Relaxed structures: InAlPAs

In InAlPAs, every Al atom was replaced by B or Ga. Each began in the structure of InAlPAs, and the atoms and the lattice relaxed within its symmetry.

InAlPAs (R3m), relaxed in PBE (VASP):
{"group": "R3m", "cell": {"a": 4.118, "c": 20.341}, "sites": [["Al", "3a", 0, 0, 0.4975], ["As", "3a", 0, 0, 0.6187], ["In", "3a", 0, 0, 0.0034], ["P", "3a", 0, 0, 0.1304]]}

InBPAs (R3m), unstable to distortion according to a learned potential, relaxed in PBE (VASP):
{"group": "R3m", "cell": {"a": 3.719, "c": 19.675}, "sites": [["As", "3a", 0, 0, 0.6049], ["B", "3a", 0, 0, 0.5], ["In", "3a", 0, 0, 0.0077], ["P", "3a", 0, 0, 0.1374]]}

InGaPAs (R3m), relaxed in PBE (VASP):
{"group": "R3m", "cell": {"a": 4.131, "c": 20.414}, "sites": [["As", "3a", 0, 0, 0.3807], ["Ga", "3a", 0, 0, 0.5021], ["In", "3a", 0, 0, 0.9967], ["P", "3a", 0, 0, 0.8704]]}

InGaPAs (R3m), held on the lattice of InAlPAs, relaxed in PBE (VASP):
{"group": "R3m", "cell": {"a": 4.118, "c": 20.339}, "sites": [["As", "3a", 0, 0, 0.6192], ["Ga", "3a", 0, 0, 0.4978], ["In", "3a", 0, 0, 0.0033], ["P", "3a", 0, 0, 0.1296]]}
